Relaxed structures: In3Al2PSb4

Biaxial strain was applied to In3Al2PSb4 in the (001) plane. Positive strain is tensile. Indices refer to the conventional cell of the ordered crystal (C2). On the tetragonal axes of the simpler crystal in which Al and In aren't told apart, (001) is of the type {110}. The atoms and the rest of the lattice relaxed, so that the only stress is the imposed one.

In3Al2PSb4 (C2), relaxed in HSE06 (VASP):
{"group": "C2", "cell": {"a": 13.879, "b": 6.25, "c": 9.852, "beta": 134.64}, "sites": [["Al", "4c", 0.095, 0.721, 0.4112], ["In", "2a", 0, 0.1992, 0], ["In", "4c", 0.1873, 0.1771, 0.7774], ["P", "2b", 0, 0.9251, 0.5], ["Sb", "4c", 0.0933, 0.4643, 0.8826], ["Sb", "4c", 0.2075, 0.9505, 0.3216]]}

In3Al2PSb4 (C2), -3% biaxial strain in the (001) plane, relaxed in HSE06 (VASP):
{"group": "C2", "cell": {"a": 13.463, "b": 6.063, "c": 9.781, "beta": 132.73}, "sites": [["Al", "4c", 0.1842, 0.7811, 0.5893], ["In", "2a", 0, 0.804, 0], ["In", "4c", 0.0905, 0.3271, 0.7778], ["P", "2b", 0, 0.5731, 0.5], ["Sb", "4c", 0.1134, 0.0468, 0.3204], ["Sb", "4c", 0.2106, 0.5314, 0.1167]]}

In3Al2PSb4 (C2), -3% biaxial strain in the (001) plane, relaxed in PBEsol (GPAW):
{"group": "C2", "cell": {"a": 13.398, "b": 6.032, "c": 9.735, "beta": 132.67}, "sites": [["Al", "4c", 0.1845, 0.781, 0.5895], ["In", "2a", 0, 0.8042, 0], ["In", "4c", 0.0908, 0.3277, 0.7781], ["P", "2b", 0, 0.5717, 0.5], ["Sb", "4c", 0.1126, 0.0468, 0.3196], ["Sb", "4c", 0.2104, 0.5316, 0.1163]]}

In3Al2PSb4 (C2), -3% biaxial strain in the (001) plane, relaxed in r2SCAN (VASP):
{"group": "C2", "cell": {"a": 13.476, "b": 6.074, "c": 9.797, "beta": 132.67}, "sites": [["Al", "4c", 0.1839, 0.7808, 0.5891], ["In", "2a", 0, 0.8042, 0], ["In", "4c", 0.0904, 0.3274, 0.7777], ["P", "2b", 0, 0.5736, 0.5], ["Sb", "4c", 0.1136, 0.0468, 0.3207], ["Sb", "4c", 0.2107, 0.5311, 0.117]]}

In3Al2PSb4 (C2), -1.5% biaxial strain in the (001) plane, relaxed in HSE06 (VASP):
{"group": "C2", "cell": {"a": 13.671, "b": 6.157, "c": 9.824, "beta": 133.75}, "sites": [["Al", "4c", 0.184, 0.7799, 0.589], ["In", "2a", 0, 0.8023, 0], ["In", "4c", 0.0902, 0.3248, 0.7776], ["P", "2b", 0, 0.5741, 0.5], ["Sb", "4c", 0.1138, 0.0483, 0.321], ["Sb", "4c", 0.2106, 0.5337, 0.1171]]}

In3Al2PSb4 (C2), -1.5% biaxial strain in the (001) plane, relaxed in PBEsol (GPAW):
{"group": "C2", "cell": {"a": 13.605, "b": 6.125, "c": 9.773, "beta": 133.74}, "sites": [["Al", "4c", 0.1843, 0.7796, 0.5893], ["In", "2a", 0, 0.8027, 0], ["In", "4c", 0.0905, 0.3252, 0.7779], ["P", "2b", 0, 0.5726, 0.5], ["Sb", "4c", 0.113, 0.0485, 0.3205], ["Sb", "4c", 0.2104, 0.5341, 0.1168]]}

In3Al2PSb4 (C2), -1.5% biaxial strain in the (001) plane, relaxed in r2SCAN (VASP):
{"group": "C2", "cell": {"a": 13.685, "b": 6.168, "c": 9.837, "beta": 133.7}, "sites": [["Al", "4c", 0.1837, 0.7796, 0.5888], ["In", "2a", 0, 0.8025, 0], ["In", "4c", 0.0902, 0.3251, 0.7774], ["P", "2b", 0, 0.5747, 0.5], ["Sb", "4c", 0.114, 0.0483, 0.3213], ["Sb", "4c", 0.2107, 0.5335, 0.1173]]}

In3Al2PSb4 (C2), +1.5% biaxial strain in the (001) plane, relaxed in HSE06 (VASP):
{"group": "C2", "cell": {"a": 13.855, "b": 6.344, "c": 9.821, "beta": 134.18}, "sites": [["Al", "4c", 0.0951, 0.2783, 0.7788], ["In", "2a", 0, 0.7996, 0], ["In", "4c", 0.1873, 0.8212, 0.5974], ["P", "2b", 0, 0.0756, 0.5], ["Sb", "4c", 0.093, 0.5375, 0.3038], ["Sb", "4c", 0.2077, 0.0504, 0.0932]]}

In3Al2PSb4 (C2), +1.5% biaxial strain in the (001) plane, relaxed in PBEsol (GPAW):
{"group": "C2", "cell": {"a": 13.759, "b": 6.312, "c": 9.759, "beta": 134.09}, "sites": [["Al", "4c", 0.0951, 0.2775, 0.779], ["In", "2a", 0, 0.8001, 0], ["In", "4c", 0.1874, 0.8214, 0.5973], ["P", "2b", 0, 0.0741, 0.5], ["Sb", "4c", 0.093, 0.5381, 0.3037], ["Sb", "4c", 0.2081, 0.0508, 0.094]]}

In3Al2PSb4 (C2), +1.5% biaxial strain in the (001) plane, relaxed in r2SCAN (VASP):
{"group": "C2", "cell": {"a": 13.881, "b": 6.356, "c": 9.836, "beta": 134.21}, "sites": [["Al", "4c", 0.0949, 0.2779, 0.7782], ["In", "2a", 0, 0.7997, 0], ["In", "4c", 0.1873, 0.8215, 0.5975], ["P", "2b", 0, 0.0762, 0.5], ["Sb", "4c", 0.0929, 0.5373, 0.3038], ["Sb", "4c", 0.2078, 0.0504, 0.093]]}

In3Al2PSb4 (C2), +3% biaxial strain in the (001) plane, relaxed in HSE06 (VASP):
{"group": "C2", "cell": {"a": 13.696, "b": 6.438, "c": 9.791, "beta": 133.12}, "sites": [["Al", "4c", 0.0951, 0.2778, 0.7785], ["In", "2a", 0, 0.7984, 0], ["In", "4c", 0.1873, 0.8198, 0.5976], ["P", "2b", 0, 0.076, 0.5], ["Sb", "4c", 0.0928, 0.539, 0.3037], ["Sb", "4c", 0.2079, 0.0511, 0.093]]}

In3Al2PSb4 (C2), +3% biaxial strain in the (001) plane, relaxed in PBEsol (GPAW):
{"group": "C2", "cell": {"a": 13.584, "b": 6.405, "c": 9.714, "beta": 132.93}, "sites": [["Al", "4c", 0.0951, 0.2769, 0.7788], ["In", "2a", 0, 0.799, 0], ["In", "4c", 0.1874, 0.82, 0.5975], ["P", "2b", 0, 0.0746, 0.5], ["Sb", "4c", 0.0928, 0.5397, 0.3036], ["Sb", "4c", 0.2083, 0.0516, 0.0937]]}

In3Al2PSb4 (C2), +3% biaxial strain in the (001) plane, relaxed in r2SCAN (VASP):
{"group": "C2", "cell": {"a": 13.719, "b": 6.45, "c": 9.802, "beta": 133.13}, "sites": [["Al", "4c", 0.0949, 0.2774, 0.778], ["In", "2a", 0, 0.7986, 0], ["In", "4c", 0.1872, 0.8201, 0.5975], ["P", "2b", 0, 0.0768, 0.5], ["Sb", "4c", 0.0927, 0.5388, 0.3038], ["Sb", "4c", 0.208, 0.0511, 0.0928]]}

In3Al2PSb4 (C2), +3% biaxial strain in the (001) plane, other dimensions held, relaxed in HSE06 (VASP):
{"group": "C2", "cell": {"a": 14.021, "b": 6.438, "c": 10.0, "beta": 134.37}, "sites": [["Al", "4c", 0.0949, 0.2786, 0.7784], ["In", "2a", 0, 0.7986, 0], ["In", "4c", 0.1875, 0.8203, 0.5975], ["P", "2b", 0, 0.0757, 0.5], ["Sb", "4c", 0.0931, 0.5384, 0.3036], ["Sb", "4c", 0.2074, 0.0505, 0.0929]]}

In3Al2PSb4 (C2), +3% biaxial strain in the (001) plane, other dimensions held, relaxed in PBEsol (GPAW):
{"group": "C2", "cell": {"a": 13.938, "b": 6.405, "c": 9.946, "beta": 134.34}, "sites": [["Al", "4c", 0.0949, 0.2778, 0.7785], ["In", "2a", 0, 0.7991, 0], ["In", "4c", 0.1876, 0.8204, 0.5974], ["P", "2b", 0, 0.0743, 0.5], ["Sb", "4c", 0.0931, 0.5391, 0.3035], ["Sb", "4c", 0.2077, 0.051, 0.0937]]}

In3Al2PSb4 (C2), +3% biaxial strain in the (001) plane, other dimensions held, relaxed in r2SCAN (VASP):
{"group": "C2", "cell": {"a": 14.05, "b": 6.45, "c": 10.017, "beta": 134.41}, "sites": [["Al", "4c", 0.0947, 0.2782, 0.7778], ["In", "2a", 0, 0.7988, 0], ["In", "4c", 0.1875, 0.8205, 0.5975], ["P", "2b", 0, 0.0764, 0.5], ["Sb", "4c", 0.0929, 0.5382, 0.3036], ["Sb", "4c", 0.2075, 0.0505, 0.0927]]}
